Relaxed structures: B2Cl3I3

In B2Cl3I3 at 1 GPa, every Cl atom was replaced by F or Br. Each began in the structure of B2Cl3I3, and the atoms and the lattice relaxed at 1 GPa within its symmetry.

B2Cl3I3 (P-6), at 1 GPa, relaxed in LDA (GPAW):
{"group": "P-6", "cell": {"a": 6.561, "c": 6.045}, "sites": [["B", "1a", 0, 0, 0], ["B", "1d", "1/3", "2/3", 0.5], ["Cl", "3k", 0.0619, 0.6513, 0.5], ["I", "3j", 0.3341, 0.0302, 0]]}

B2F3I3 (P-6), at 1 GPa, relaxed in HSE06+D3 (VASP):
{"group": "P-6", "cell": {"a": 7.397, "c": 4.563}, "sites": [["B", "1a", 0, 0, 0], ["B", "1d", "1/3", "2/3", 0.5], ["F", "3k", 0.1502, 0.6552, 0.5], ["I", "3j", 0.3185, 0.089, 0]]}

B2F3I3 (P-6), at 1 GPa, relaxed in rev-vdW-DF2 (Quantum ESPRESSO):
{"group": "P-6", "cell": {"a": 7.347, "c": 4.422}, "sites": [["B", "1a", 0, 0, 0], ["B", "1d", "1/3", "2/3", 0.5], ["F", "3k", 0.1483, 0.6577, 0.5], ["I", "3j", 0.3234, 0.0888, 0]]}

B2F3I3 (P-6), at 1 GPa, relaxed in r2SCAN+D3(BJ) (VASP):
{"group": "P-6", "cell": {"a": 7.293, "c": 4.428}, "sites": [["B", "1a", 0, 0, 0], ["B", "1d", "1/3", "2/3", 0.5], ["F", "3k", 0.1482, 0.6576, 0.5], ["I", "3j", 0.323, 0.0861, 0]]}

B2F3I3 (P-6), at 1 GPa, relaxed in LDA (GPAW):
{"group": "P-6", "cell": {"a": 7.048, "c": 4.347}, "sites": [["B", "1a", 0, 0, 0], ["B", "1d", "1/3", "2/3", 0.5], ["F", "3k", 0.144, 0.6604, 0.5], ["I", "3j", 0.3321, 0.0851, 0]]}

B2Br3I3 (P-6), at 1 GPa, relaxed in HSE06+D3 (VASP):
{"group": "P-6", "cell": {"a": 6.747, "c": 6.907}, "sites": [["B", "1a", 0, 0, 0], ["B", "1d", "1/3", "2/3", 0.5], ["Br", "3k", 0.0443, 0.6489, 0.5], ["I", "3j", 0.3213, 0.0204, 0]]}

B2Br3I3 (P-6), at 1 GPa, relaxed in rev-vdW-DF2 (Quantum ESPRESSO):
{"group": "P-6", "cell": {"a": 6.655, "c": 6.673}, "sites": [["B", "1a", 0, 0, 0], ["B", "1d", "1/3", "2/3", 0.5], ["Br", "3k", 0.0374, 0.6492, 0.5], ["I", "3j", 0.3265, 0.0165, 0]]}

B2Br3I3 (P-6), at 1 GPa, relaxed in r2SCAN+D3(BJ) (VASP):
{"group": "P-6", "cell": {"a": 6.673, "c": 6.698}, "sites": [["B", "1a", 0, 0, 0], ["B", "1d", "1/3", "2/3", 0.5], ["Br", "3k", 0.0396, 0.6479, 0.5], ["I", "3j", 0.3238, 0.0164, 0]]}

B2Br3I3 (P-6), at 1 GPa, relaxed in LDA (GPAW):
{"group": "P-6", "cell": {"a": 6.499, "c": 6.383}, "sites": [["B", "1a", 0, 0, 0], ["B", "1d", "1/3", "2/3", 0.5], ["Br", "3k", 0.0319, 0.6452, 0.5], ["I", "3j", 0.3321, 0.0189, 0]]}
